Computed properties of Hf3W3Ga2 (R32)

The starting structure is that of V3Ga (Pm-3n), with V replaced by equal parts of Hf and W in one ordered arrangement.

GPAW relaxed the cell in PBE, with GPAW's PBE PAW data sets, plane waves to 500 eV, Gaussian smearing of 0.1 eV. That geometry also served for LAK (VASP). A copy was also relaxed with the machine-learned potential PET-OMat-S.

Computing times, on virtual CPUs of a shared server
Method | k-points | One run
PBE (GPAW) | 7×7×7 | 3.4 min on 2 CPUs
LAK (VASP) | 7×7×7 | not given
PET-OMat-S | n/a | under 1 s on 1 CPU
One run is the wall time to compute the 8-atom cell from scratch, at fixed geometry with those k-points, plus any analysis of its bands, orbitals and charges, which differs between methods.

The density of states is a broadened average over interpolated bands, and can be 20% or more from the value at the Fermi level itself. The k-mesh alone can make changes of about 3% in the density of states, so its trend here is hardly resolved.

Formation energy (eV/atom): PBE gives 0.042, PET-OMat-S gives −0.013
Volume per atom (Å³): PBE gives 17.85, PET-OMat-S gives 17.72
Bulk modulus (GPa): PET-OMat-S gives 151
Density of states at E_F (states/eV per atom): PBE gives 1.05, LAK gives 0.89

It has no band gap in PBE, and the states at the Fermi level are mainly W d and Hf d.

At 0 K, PET-OMat-S finds it unstable, with imaginary vibration in a supercell of 64 atoms (down to 30i cm⁻¹). In PBE it is unstable against its elements.

The crystal is trigonal (R32). Its primitive cell in JSON:
{"lattice_angstrom": [[0.0, -4.2869, 2.9912], [3.7125, 2.1434, 2.9912], [-3.7125, 2.1434, 2.9912]], "species": ["Ga", "Ga", "Hf", "Hf", "Hf", "W", "W", "W"], "fractional": [[0.7441, 0.7441, 0.7441], [0.2559, 0.2559, 0.2559], [0.2645, 0.7355, 0.0], [0.7355, 0.0, 0.2645], [0.0, 0.2645, 0.7355], [0.2466, 0.7534, 0.5], [0.7534, 0.5, 0.2466], [0.5, 0.2466, 0.7534]]}